Computed properties of KNa3SiCN4 (Cm)

KNa3SiCN4 was modelled from K2CN2 (C2/m) by replacing 50% of the C by Si in an ordered pattern, then replacing 75% of the K by Na in an ordered pattern.

Our DFT code relaxed the cell in r2SCAN, with our DFT code's soft PAW datasets, plane waves to 500 eV, Gaussian smearing of 0.02 eV. That geometry also served for the hybrid HSE06 (VASP). A copy was also relaxed with PBEsol (our DFT code).

Computing times, on virtual CPUs of a shared Intel Xeon server
Method | k-points | One run
r2SCAN (our DFT code) | 5×5×5 | 3.4 min on 1 CPU
PBEsol (our DFT code) | 5×5×5 | 2.1 min on 1 CPU
DD-r2SCANH (our DFT code) | 3×3×3 | 3.2 min on 1 CPU
HSE06 (VASP) | 3×3×3 | not given
One run is the wall time to compute the 10-atom cell from scratch, at fixed geometry with those k-points, plus any analysis of its bands, orbitals and charges, which differs between methods. One run of DD-r2SCANH (our DFT code) leaves out the run for its permittivity. Semilocal runs correct the energies, forces and stresses of HSE06 (VASP) for a coarse k-mesh, and a single run's time leaves them out.

A machine-learned potential finds that this structure, once disturbed, distorts and gains at least 15 meV per atom. The formation energy's elemental references include diamond-cubic C. The HSE06 k-mesh is coarse, which can put its gap about 0.05 eV off.

The crystal is monoclinic, Cm (No. 8), with a = 11.590 Å, b = 5.166 Å, c = 5.303 Å, β = 94.4°. Its sites are Si 2a (0.9883, 0, 0.992); C 2a (0.5140, 0, 0.511); N 2a (0.8527, 0, 0.031), 2a (0.4115, 0, 0.566), 2a (0.6156, 0, 0.459), 2a (0.1249, 0, 0.973); Na 2a (0.6495, 0, 0.983), 2a (0.8341, 0, 0.495), 2a (0.3351, 0, 0.002); K 2a (0.1744, 0, 0.489).

Property | Method and value
Band gap (eV) | r2SCAN gives 1.41, HSE06 gives 2.20, PBEsol gives 1.25
Formation energy (eV/atom) | r2SCAN gives −0.366, PBEsol gives −0.271
Volume per atom (Å³) | r2SCAN gives 15.83, PBEsol gives 15.64
Mean static permittivity | r2SCAN gives 13.6

In r2SCAN the gap is direct in this ordered cell; the valence edge is mainly N p. The hybrid DD-r2SCANH in our DFT code disagrees on the band gap, giving 3.58 eV.

At 0 K, r2SCAN finds no imaginary vibration at the zone centre, though the machine-learned potential PET-OMat-S finds it unstable, with imaginary vibration in a supercell of 80 atoms (down to 38i cm⁻¹).